Computed properties of ScInN2 (I41/amd)

The starting structure is that of ScN (Fm-3m), with 1/2 of the Sc replaced by In in one ordered arrangement.

How was it computed?
The geometry is from PBEsol (Quantum ESPRESSO, 80 Ry cutoff) under symmetry constraints. Single-point runs followed with r2SCAN+rVV10 (VASP) and PBE (VASP). Values from the machine-learned potential SevenNet-0+D3(BJ) follow a separate relaxation.

Computing times, on virtual CPUs of a shared server
Method | k-points | One run
PBEsol (Quantum ESPRESSO) | 8×8×8 | 3.5 min on 8 CPUs
PBE (VASP) | 8×8×8 | not given
r2SCAN+rVV10 (VASP) | 8×8×8 | not given
SevenNet-0+D3(BJ) | n/a | under 1 s on 1 CPU
One run is the wall time to compute the 8-atom cell from scratch, at fixed geometry with those k-points, plus any analysis of its bands, orbitals and charges, which differs between methods.

Where are the atoms?
The crystal is tetragonal, I41/amd (No. 141, origin choice 1), with a = 4.581 Å, c = 9.074 Å. Its sites are N 8e (0, 0, 0.243); Sc 4a (0, 0, 0); In 4b (0, 0, 1/2). Sc has 6 N at 2.21 to 2.29 Å; In has 6 N at 2.29 to 2.33 Å.

What is known of its stability?
At 0 K, SevenNet-0+D3(BJ) finds no imaginary vibration in a supercell of 64 atoms.

What does the calculation predict?
Property | Method and value
Band gap (eV) | PBEsol gives 1.53, r2SCAN+rVV10 gives 1.98, PBE gives 1.56
Formation energy (eV/atom) | PBEsol gives −0.929, SevenNet-0+D3(BJ) gives −1.005
Volume per atom (Å³) | PBEsol gives 11.90, SevenNet-0+D3(BJ) gives 11.99
Bulk modulus (GPa) | SevenNet-0+D3(BJ) gives 183
Harmonic-mean electron mass (m_e) | PBE gives 0.208
Harmonic-mean hole mass (m_e) | PBE gives 0.56

In PBEsol the gap is indirect; the valence edge is mainly N p; the conduction edge is mainly N s and In s.